Crystal record: BaNiOSe (Cmcm)

This crystal was derived from BaCoOSe (Cmcm; itself made from BaCoSO by substitution) by replacing Co by Ni.

How was it computed?
Structure relaxed by PBE in the program Quantum ESPRESSO. Relaxed separately: the machine-learned potential PET-OMat-S.

Computing times, on virtual CPUs of a shared server
Method | k-points | One run
PBE (Quantum ESPRESSO) | 10×10×7 | 7.6 min on 8 CPUs
PET-OMat-S | n/a | under 1 s on 1 CPU
One run is the wall time to compute the 8-atom cell from scratch, at fixed geometry with those k-points, plus any analysis of its bands, orbitals and charges, which differs between methods.

The density of states is a broadened average over interpolated bands, and can be 20% or more from the value at the Fermi level itself. The properties listed below are for a state with no moment on Ni.

Where are the atoms?
{"space_group": "Cmcm (No. 63)", "abc_angstrom": [4.094, 12.799, 6.211], "angles": [90, 90, 90], "sites": [["O", "4a", 0, 0, 0], ["Ni", "4c", 0, 0.0907, 0.25], ["Se", "4c", 0, 0.6804, 0.25], ["Ba", "4c", 0, 0.3961, 0.25]]}

What is known of its stability?
At 0 K, PET-OMat-S finds no imaginary vibration in a supercell of 64 atoms.

What does the calculation predict?
Property | Method and value
Formation energy (eV/atom) | PBE gives −1.358
Volume per atom (Å³) | PBE gives 20.34, PET-OMat-S gives 21.42
Bulk modulus (GPa) | PET-OMat-S gives 47
Density of states at E_F (states/eV per atom) | PBE gives 0.70

It has no band gap in PBE.